Relaxed structures: GaF3

In GaF3, a fraction x of the Ga atoms was replaced by In. Every composition used one cell of 8 atoms with 2 of these sites, and the atoms and the lattice relaxed.

GaF3 (R-3c), relaxed in PBEsol (Quantum ESPRESSO):
{"group": "R-3c", "cell": {"a": 4.987, "c": 13.135}, "sites": [["F", "18e", 0, 0.3835, 0.25], ["Ga", "6b", 0, 0, 0]]}

GaF3 (R-3c), relaxed in LDA (GPAW):
{"group": "R-3c", "cell": {"a": 4.764, "c": 13.183}, "sites": [["F", "18e", 0, 0.3497, 0.75], ["Ga", "6b", 0, 0, 0]]}

InGaF6 (R-3), relaxed in LDA (GPAW):
{"group": "R-3", "cell": {"a": 4.88, "c": 13.804}, "sites": [["F", "18f", 0.0011, 0.684, 0.9199], ["Ga", "3a", 0, 0, 0], ["In", "3b", 0, 0, 0.5]]}

InF3 (R-3c), relaxed in LDA (GPAW) (doubtful: it relaxed to a cell whose proportions differ from the given one's by over 8%):
{"group": "R-3c", "cell": {"a": 4.987, "c": 14.579}, "sites": [["F", "18e", 0, 0.336, 0.75], ["In", "6b", 0, 0, 0]]}
